Relaxed structures: CdSnO3

One point defect at a time was put into CdSnO3: Sn-on-Cd antisite; Sn vacancy. The perfect cell has 30 atoms. Its lattice was held, and the atoms relaxed.

A neutral Sn-on-Cd antisite in CdSnO3 (R32), 30-atom cell, relaxed in PBEsol (GPAW):
30
Lattice="2.7801 4.8153 0 2.7801 -4.8153 0 0 0 -14.371" pbc="T T T"
Sn 2.78 -1.605 -13.491
Cd 0 0 -12.503
O 1.979 -2.884 -12.018
O 4.288 -1.659 -12.018
O 2.073 -0.272 -12.018
Cd 2.78 1.605 -11.121
Sn 2.78 -1.605 -10.483
O 3.714 0.007 -9.605
O 0.93 1.596 -9.605
O 3.697 3.212 -9.605
Sn 0 0 -8.675
Cd 2.78 1.605 -7.969
O 1.513 0.014 -7.179
O 4.792 1.304 -7.179
O 2.035 3.498 -7.179
Cd 2.78 -1.605 -6.46
Sn 0 0 -5.689
O 3.673 -3.179 -4.768
O 0.971 -1.591 -4.768
O 3.697 -0.045 -4.768
Sn 2.78 1.605 -3.967
Cd 2.78 -1.605 -3.226
O 1.9 0.314 -2.366
O 4.338 1.489 -2.366
O 2.102 3.013 -2.366
Sn 0 0 -1.479
Sn 2.78 1.605 -0.863
O 3.617 -3.303 -0.092
O 0.892 -1.481 -0.092
O 3.832 -0.032 -0.092

A neutral Sn vacancy in CdSnO3 (R32), 30-atom cell, spin-polarized, relaxed in PBEsol (GPAW):
29
Lattice="2.7801 4.8153 0 2.7801 -4.8153 0 0 0 -14.371" pbc="T T T"
Sn 2.78 -1.605 -13.501
Cd 0 0 -12.743
O 1.999 -2.909 -12.018
O 4.3 -1.63 -12.018
O 2.042 -0.277 -12.018
Cd 2.78 1.605 -11.133
Sn 2.78 -1.605 -10.448
O 3.471 0.116 -9.654
O 1.145 1.751 -9.654
O 3.724 2.948 -9.654
Cd 2.78 1.605 -8.043
O 1.97 -3.377 -7.074
O 4.719 -1.42 -7.074
O 1.65 -0.018 -7.074
Cd 2.78 -1.605 -6.186
Sn 0 0 -5.854
O 3.675 -3.23 -4.766
O 0.925 -1.568 -4.766
O 3.74 -0.017 -4.766
Sn 2.78 1.605 -3.925
Cd 2.78 -1.605 -3.105
O 2.024 0.304 -2.406
O 4.285 1.601 -2.406
O 2.031 2.911 -2.406
Cd 0 0 -1.658
Sn 2.78 1.605 -0.912
O 3.696 -3.221 -0.023
O 0.923 -1.591 -0.023
O 3.721 -0.004 -0.023
